Relaxed structures: TaNbVN3

In TaNbVN3, a fraction x of the N atoms was replaced by C. Every composition used one cell of 12 atoms with 6 of these sites, and the atoms and the lattice relaxed.

TaNbVC3 (P-6), relaxed in PBEsol (Quantum ESPRESSO):
{"group": "P-6", "cell": {"a": 5.05, "c": 2.958}, "sites": [["C", "3j", 0.3177, 0.0859, 0], ["Nb", "1f", "2/3", "1/3", 0.5], ["Ta", "1c", "1/3", "2/3", 0], ["V", "1b", 0, 0, 0.5]]}
